Ag6Al5InO12 (P-31m)

This crystal was modelled from AgInO2 (P63/mmc) by replacing 83.3% of the In by Al in an ordered pattern.

How was it computed?
The geometry is from PBEsol (VASP, 520 eV cutoff) under symmetry constraints. Single-point runs followed with the hybrid HSEsol (VASP). Values from the machine-learned potential MACE-MPA-0 follow a separate relaxation.

Computing times, on virtual CPUs of a shared server
Method | k-points | One run
PBEsol (VASP) | 4×4×2 | 3.9 min on 1 CPU
HSEsol (VASP) | 2×2×1 | 6.2 min on 2 CPUs
MACE-MPA-0 | n/a | 1.4 s on 1 CPU
One run is the wall time to compute the 24-atom cell from scratch, at fixed geometry with those k-points, plus any analysis of its bands, orbitals and charges, which differs between methods.

What does the calculation predict?
Band gap (eV): PBEsol gives 1.34, HSEsol gives 2.69
Formation energy (eV/atom): PBEsol gives −1.876, MACE-MPA-0 gives −1.922
Volume per atom (Å³): PBEsol gives 11.50, MACE-MPA-0 gives 12.08
Bulk modulus (GPa): MACE-MPA-0 gives 152
Harmonic-mean electron mass (m_e): PBEsol gives 0.459

In PBEsol the gap is indirect; the valence edge is mainly Ag d and O p; the conduction edge is mainly Ag d and O s.

What is known of its stability?
At 0 K, MACE-MPA-0 finds no imaginary vibration at the zone centre. Its PBEsol energy of mixing from AgInO2 and AgAlO2 in the P63/mmc structure is +27 meV/atom.

Where are the atoms?
The crystal is trigonal, P-31m (No. 162), with a = 5.104 Å, c = 12.241 Å. Its sites are O 6k (0, 0.3682, 0.4167), 6k (0, 0.3329, 0.0768); Ag 6k (0, 0.3377, 0.2471); Al 2c (1/3, 2/3, 0), 1a (0, 0, 0), 2d (1/3, 2/3, 1/2); In 1b (0, 0, 1/2). Al has 6 O at 1.91 to 1.94 Å; In has 6 O at 2.14 Å.